Relaxed structures: CsHF2

In CsHF2, a fraction x of the Cs atoms was replaced by K. Every composition used one cell of 8 atoms with 2 of these sites, and the atoms and the lattice relaxed.

CsHF2 (I4/mcm), relaxed in PBE+D3 (CP2K):
{"group": "I4/mcm", "cell": {"a": 6.25, "c": 7.959}, "sites": [["Cs", "4a", 0, 0, 0.25], ["F", "8h", 0.1306, 0.3694, 0.5], ["H", "4d", 0, 0.5, 0]]}

CsKH2F4 (I422), relaxed in PBE+D3 (CP2K):
{"group": "I422", "cell": {"a": 6.053, "c": 7.524}, "sites": [["Cs", "2a", 0, 0, 0], ["F", "8j", 0.1348, 0.3652, 0.25], ["H", "4d", 0, 0.5, 0.25], ["K", "2b", 0, 0, 0.5]]}
